Relaxed structures: InAuO

Biaxial strain was applied to InAuO in the (100) plane. Positive strain is tensile. Indices refer to the conventional cell of the ordered crystal (Cmme). The atoms and the rest of the lattice relaxed, so that the only stress is the imposed one.

InAuO (Cmme), -1% biaxial strain in the (100) plane, relaxed in PBEsol (VASP):
{"group": "Cmme", "cell": {"a": 6.282, "b": 8.391, "c": 4.455}, "sites": [["Au", "4f", 0.25, 0.25, 0.5], ["In", "4c", 0, 0, 0], ["O", "4g", 0, 0.25, 0.7824]]}

InAuO (Cmme), -2% biaxial strain in the (100) plane, relaxed in PBEsol (VASP):
{"group": "Cmme", "cell": {"a": 6.373, "b": 8.306, "c": 4.41}, "sites": [["Au", "4f", 0.25, 0.25, 0.5], ["In", "4c", 0, 0, 0], ["O", "4g", 0, 0.25, 0.7783]]}

InAuO (Cmme), -3% biaxial strain in the (100) plane, relaxed in PBEsol (VASP):
{"group": "Cmme", "cell": {"a": 6.474, "b": 8.222, "c": 4.365}, "sites": [["Au", "4f", 0.25, 0.25, 0.5], ["In", "4c", 0, 0, 0], ["O", "4g", 0, 0.25, 0.7733]]}

InAuO (Cmme), -3% biaxial strain in the (100) plane, other dimensions held, relaxed in PBEsol (VASP):
{"group": "Cmme", "cell": {"a": 6.204, "b": 8.222, "c": 4.365}, "sites": [["Au", "4f", 0.25, 0.25, 0.5], ["In", "4c", 0, 0, 0], ["O", "4g", 0, 0.25, 0.7918]]}
